Crystal record: Ni9AuSi2 (P4/mmm)

Ni9AuSi2 was derived from Ni9InSn2 (P4/mmm) by replacing In by Au, then replacing Sn by Si.

Method
r2SCAN: meta-GGA DFT (VASP), gave the structure
PBEsol: plane-wave DFT (VASP), relaxed for itself
PBEsol+SOC: plane-wave DFT (VASP), at the r2SCAN geometry
SevenNet-l3i5: machine-learned potential, relaxed for itself

Computing times, on virtual CPUs of a shared Intel Xeon server
Method | k-points | One run
r2SCAN (VASP) | 9×9×3 | not given
PBEsol (VASP) | 9×9×3 | not given
PBEsol+SOC (VASP) | 9×9×3 | not given
SevenNet-l3i5 | n/a | 1.6 s on 1 CPU
PBEsol+DMFT (w2dynamics) | 10×10×4 | 15 min on 16 CPUs
One run is the wall time to compute the 12-atom cell from scratch, at fixed geometry with those k-points, plus any analysis of its bands, orbitals and charges, which differs between methods. DMFT's k-points and times are for primitive cells, which can have fewer atoms, and one run covers its bands and all the iterations of its loop.

r2SCAN tends to overstate a metal's moments. The density of states is a broadened average over interpolated bands, and can be 20% or more from the value at the Fermi level itself. The spins were started parallel, and another order may lie lower.

Properties
Property | r2SCAN | PBEsol | PBEsol+SOC | SevenNet-l3i5
Formation energy (eV/atom) | −0.230 | −0.304 | n/a | −0.247
Spin moment per atom (μB) | 0.20 | 0.10 | 0.10 | n/a
Volume per atom (Å³) | 11.05 | 10.93 | n/a | 11.39
Bulk modulus (GPa) | n/a | n/a | n/a | 200
Density of states within 0.4 eV of E_F (states/eV per atom) | 0.86 | 1.14 | 1.14 | n/a

It has no band gap in r2SCAN, and the states at the Fermi level are mainly Ni d. Dynamical mean-field theory (PBEsol+DMFT in w2dynamics; U = 8.5 eV and J = 0.93 eV on Ni d) describes the paramagnet at 600 K. Such results depend on U and J. The paramagnet is a Fermi liquid. It has a mass enhancement of 1.7 and no large unscreened d moment.

Stability
At 0 K, SevenNet-l3i5 finds it unstable, with imaginary vibration in a supercell of 48 atoms (down to 30i cm⁻¹).

Structure
The crystal is tetragonal, P4/mmm (No. 123), with a = 3.542 Å, c = 10.573 Å. Its sites are Ni 1a (0, 0, 0), 2e (0, 1/2, 1/2), 2g (0, 0, 0.3418), 4i (0, 1/2, 0.1828); Au 1c (1/2, 1/2, 0); Si 2h (1/2, 1/2, 0.3362).